Trigonal LaHfNbO6 from first principles

The starting structure is a calculated one from the Alexandria database (agm005081704).

The geometry is from r2SCAN (our DFT code, 500 eV cutoff) under symmetry constraints. Single-point runs followed with the hybrid HSE06 (VASP). Values from PBEsol (our DFT code) follow a separate relaxation.

Computing times, on virtual CPUs of a shared AMD EPYC server
Method | k-points | One run
r2SCAN (our DFT code) | 5×5×2 | 35 s on 1 CPU
PBEsol (our DFT code) | 5×5×2 | 38 s on 1 CPU
r2SCAN+D3(BJ)-ATM (our DFT code) | 5×5×2 | 19 s on 1 CPU
r2SCAN-L (VASP) | 5×5×2 | not given
HSE12+SOC (our DFT code) | 3×3×1 | 3.4 min on 2 CPUs
HSE06 (VASP) | 3×3×1 | not given
HSE06+BSE (VASP) | 5×5×2 | not given
One run is the wall time to compute the 18-atom cell from scratch, at fixed geometry with those k-points, plus any analysis of its bands, orbitals and charges, which differs between methods. The time of a method with +BSE in its name includes its semilocal bands and screening, but not the run whose gap it borrows.

A static permittivity above about 25 can be sensitive to the pseudopotential for Hf. Programs then differ by 10 to 40%, and two that agree can share an error.

The crystal is trigonal (P-31c). Its primitive cell in POSCAR format:
LaHfNbO6
1.0
-2.6963 4.6701 0
-2.6963 -4.6701 0
0 0 10.2314
O Nb La Hf
12 2 2 2
Direct
0.0117 0.3742 0.6424
0.9883 0.6258 0.3576
0.6258 0.6375 0.6424
0.3742 0.3625 0.3576
0.3625 0.9883 0.6424
0.6375 0.0117 0.3576
0.6258 0.9883 0.8576
0.3742 0.0117 0.1424
0.3625 0.3742 0.8576
0.6375 0.6258 0.1424
0.0117 0.6375 0.8576
0.9883 0.3625 0.1424
0.6667 0.3333 0.25
0.3333 0.6667 0.75
0 0 0
0 0 0.5
0.3333 0.6667 0.25
0.6667 0.3333 0.75

Band gap (eV): r2SCAN gives 4.29, HSE06 gives 5.41, PBEsol gives 3.80
Formation energy (eV/atom): r2SCAN gives −3.482, PBEsol gives −3.259
Volume per atom (Å³): r2SCAN gives 14.31, PBEsol gives 14.09
Mean static permittivity: r2SCAN gives 29.2, PBEsol gives 30.0
Bulk modulus (GPa): PBEsol gives 140
Harmonic-mean hole mass (m_e): r2SCAN gives 1.90, PBEsol gives 1.84

In r2SCAN the gap is nearly direct; the valence edge is mainly O p.

At 0 K, r2SCAN finds no imaginary vibration at the zone centre.